NbCr2S6 (C2/m)

This crystal was derived from NbCr2Se6 (C2/m) by replacing Se by S.

r2SCAN+rVV10: meta-GGA DFT (VASP), gave the structure
rev-vdW-DF2: plane-wave DFT (VASP), relaxed for itself

Computing times, on virtual CPUs of a shared AMD EPYC server
Method | k-points | One run
r2SCAN+rVV10 (VASP) | 9×4×9 | not given
rev-vdW-DF2 (VASP) | 9×4×9 | not given
HSE06 (VASP) | 5×2×5 | not given
PBEsol+DMFT (w2dynamics) | 10×10×4 | 26 min on 8 CPUs
One run is the wall time to compute the 9-atom cell from scratch, at fixed geometry with those k-points, plus any analysis of its bands, orbitals and charges, which differs between methods. DMFT's k-points and times are for primitive cells, which can have fewer atoms, and one run covers its bands and all the iterations of its loop.

r2SCAN+rVV10 tends to overstate a metal's moments. The formation energy's elemental references include the S8 molecule. The density of states is a broadened average over interpolated bands, and can be 20% or more from the value at the Fermi level itself. The spins were started parallel, and another order may lie lower.

The crystal is monoclinic (C2/m). Its primitive cell in fractional coordinates:
a, b, c = 3.41, 7.99, 6.53 Å; α, β, γ = 105.16°, 105.14°, 90°
Cr 0.3365 0.6722 0.673
Cr 0.6635 0.3278 0.327
S 0.1967 0.1386 0.3935
S 0.8033 0.8614 0.6065
S 0.1467 0.5228 0.2934
S 0.8533 0.4772 0.7066
S 0.4689 0.204 0.9377
S 0.5311 0.796 0.0623
Nb 0 0 0

Method | Formation energy (eV/atom) | Spin moment per atom (μB) | Volume per atom (Å³) | Density of states within 0.4 eV of E_F (states/eV per atom)
r2SCAN+rVV10 | −0.994 | 0.57 | 18.37 | 0.40
rev-vdW-DF2 | −0.867 | 0.52 | 17.68 | 0.53

It has no band gap in r2SCAN+rVV10, and the states at the Fermi level are mainly S p and Cr d. Dynamical mean-field theory (PBEsol+DMFT in w2dynamics; U = 4.5 eV and J = 0.7 eV on Cr d; U = 3 eV and J = 0.48 eV on Nb d; a static U of 3 eV on S p) describes the paramagnet at 600 K. Such results depend on U and J, and some true Mott insulators stay metals. The paramagnet is a bad metal, in which d electrons of Cr scatter too strongly to form quasiparticles, so it has no mass enhancement. It has unscreened d moments of up to 2.7 μB.